Relaxed structures: NbSi3C4

In NbSi3C4, every Nb atom was replaced by V, Ta or W. Each began in the structure of NbSi3C4, and the atoms and the lattice relaxed within its symmetry.

NbSi3C4 (R3m), relaxed in PBEsol (VASP):
{"group": "R3m", "cell": {"a": 3.134, "c": 31.751}, "sites": [["C", "3a", 0, 0, 0.0067], ["C", "3a", 0, 0, 0.2429], ["C", "3a", 0, 0, 0.4975], ["C", "3a", 0, 0, 0.752], ["Nb", "3a", 0, 0, 0.9389], ["Si", "3a", 0, 0, 0.1831], ["Si", "3a", 0, 0, 0.4374], ["Si", "3a", 0, 0, 0.6915]]}

VSi3C4 (R3m), spin-polarized, relaxed in PBEsol (VASP):
{"group": "R3m", "cell": {"a": 3.085, "c": 30.848}, "sites": [["C", "3a", 0, 0, 0.2493], ["C", "3a", 0, 0, 0.5011], ["C", "3a", 0, 0, 0.7527], ["C", "3a", 0, 0, 0.997], ["Si", "3a", 0, 0, 0.3112], ["Si", "3a", 0, 0, 0.5627], ["Si", "3a", 0, 0, 0.8143], ["V", "3a", 0, 0, 0.0617]]}

TaSi3C4 (R3m), relaxed in PBEsol (VASP):
{"group": "R3m", "cell": {"a": 3.139, "c": 31.699}, "sites": [["C", "3a", 0, 0, 0.0066], ["C", "3a", 0, 0, 0.243], ["C", "3a", 0, 0, 0.4977], ["C", "3a", 0, 0, 0.752], ["Si", "3a", 0, 0, 0.1831], ["Si", "3a", 0, 0, 0.4373], ["Si", "3a", 0, 0, 0.6914], ["Ta", "3a", 0, 0, 0.9388]]}

WSi3C4 (R3m), relaxed in PBEsol (VASP):
{"group": "R3m", "cell": {"a": 3.088, "c": 31.812}, "sites": [["C", "3a", 0, 0, 0.2482], ["C", "3a", 0, 0, 0.5025], ["C", "3a", 0, 0, 0.7569], ["C", "3a", 0, 0, 0.9942], ["Si", "3a", 0, 0, 0.3084], ["Si", "3a", 0, 0, 0.5626], ["Si", "3a", 0, 0, 0.8169], ["W", "3a", 0, 0, 0.0603]]}

VSi3C4 (R3m), held on the lattice of NbSi3C4, spin-polarized, relaxed in r2SCAN (VASP):
{"group": "R3m", "cell": {"a": 3.139, "c": 31.803}, "sites": [["C", "3a", 0, 0, 0.249], ["C", "3a", 0, 0, 0.5014], ["C", "3a", 0, 0, 0.7537], ["C", "3a", 0, 0, 0.9965], ["Si", "3a", 0, 0, 0.3105], ["Si", "3a", 0, 0, 0.5625], ["Si", "3a", 0, 0, 0.8147], ["V", "3a", 0, 0, 0.0618]]}

VSi3C4 (R3m), held on the lattice of NbSi3C4, spin-polarized, relaxed in PBEsol (VASP):
{"group": "R3m", "cell": {"a": 3.134, "c": 31.751}, "sites": [["C", "3a", 0, 0, 0.2492], ["C", "3a", 0, 0, 0.5013], ["C", "3a", 0, 0, 0.7531], ["C", "3a", 0, 0, 0.997], ["Si", "3a", 0, 0, 0.3108], ["Si", "3a", 0, 0, 0.5626], ["Si", "3a", 0, 0, 0.8144], ["V", "3a", 0, 0, 0.0617]]}
